Relaxed structures: InCu7O4

In InCu7O4, every Cu atom was replaced by Li, Na or Ag. Each began in the structure of InCu7O4, and the atoms and the lattice relaxed within its symmetry.

InLi7O4 (Pmmm), unstable to distortion according to a learned potential, relaxed in PBE (VASP):
{"group": "Pmmm", "cell": {"a": 3.091, "b": 6.272, "c": 7.163}, "sites": [["In", "1h", 0.5, 0.5, 0.5], ["Li", "1b", 0.5, 0, 0], ["Li", "1d", 0.5, 0, 0.5], ["Li", "1f", 0.5, 0.5, 0], ["Li", "4u", 0, 0.2072, 0.244], ["O", "2r", 0, 0.5, 0.2068], ["O", "2s", 0.5, 0, 0.2459]]}

InAg7O4 (P2/m), relaxed in PBE (VASP):
{"group": "P2/m", "cell": {"a": 4.921, "b": 6.416, "c": 7.357, "beta": 97.74}, "sites": [["Ag", "1d", 0.5, 0, 0], ["Ag", "1e", 0.5, 0.5, 0], ["Ag", "1g", 0.5, 0, 0.5], ["Ag", "4o", 0.0141, 0.2506, 0.2263], ["In", "1h", 0.5, 0.5, 0.5], ["O", "2m", 0.289, 0, 0.2309], ["O", "2n", 0.2504, 0.5, 0.7464]]}
